Pd3CuPb (C2/c)

This crystal was built from Pd3CuSn (C2/c) by replacing Sn by Pb.

We optimised the atoms and lattice with plane-wave r2SCAN in our DFT code, keeping the symmetry. For comparison we relaxed it with the hybrid HSE06 (our DFT code), PBEsol (our DFT code) and the machine-learned potential MACE-MPA-0.

Computing times, on virtual CPUs of a shared AMD EPYC server
Method | k-points | One run
r2SCAN (our DFT code) | 7×7×7 | 2 min on 1 CPU
r2SCAN (VASP) | 7×7×7 | not given
PBEsol (our DFT code) | 7×7×7 | 83 s on 1 CPU
MVS (VASP) | 7×7×7 | not given
r2SCAN+rVV10 (our DFT code) | 7×7×7 | 50 s on 2 CPUs
HSE06 (our DFT code) | 7×7×7 | 82 s on 12 CPUs
HSEsol (our DFT code) | 7×7×7 | 90 s on 12 CPUs
MACE-MPA-0 | n/a | under 1 s on 1 CPU
One run is the wall time to compute the 10-atom cell from scratch, at fixed geometry with those k-points, plus any analysis of its bands, orbitals and charges, which differs between methods.

HSE06 tends to make a metal's bands too wide and its moments too large, so a GGA is often nearer to measurement. The density of states is a broadened average over interpolated bands, and can be 20% or more from the value at the Fermi level itself.

The crystal is monoclinic (C2/c). Its primitive cell in extended XYZ format, in Å:
10
Lattice="2.3595 -7.405 -0.0605 2.3595 7.405 -0.0605 -1.109 0 4.6035" pbc="T T T"
Cu 2.082 5.347 1.09
Cu 1.528 -5.347 3.392
Pd 2.082 -6.649 1.09
Pd 1.528 6.649 3.392
Pd 2.082 -3.713 1.09
Pd 1.528 3.713 3.392
Pd 2.082 -0.81 1.09
Pd 1.528 0.81 3.392
Pb 2.082 2.193 1.09
Pb 1.528 -2.193 3.392

At 0 K, PBEsol finds no imaginary vibration at the zone centre.

Property | r2SCAN | HSE06 | PBEsol | MACE-MPA-0
Formation energy (eV/atom) | −0.190 | −0.352 | −0.167 | −0.170
Volume per atom (Å³) | 15.99 | 16.04 | 15.61 | 16.45
Bulk modulus (GPa) | n/a | n/a | n/a | 115
Density of states at E_F (states/eV per atom) | 0.38 | 0.30 | 0.41 | n/a
Highest phonon at Γ (cm⁻¹) | n/a | n/a | 203 | 172

It has no band gap in r2SCAN. It has none in HSE06 or HSEsol either.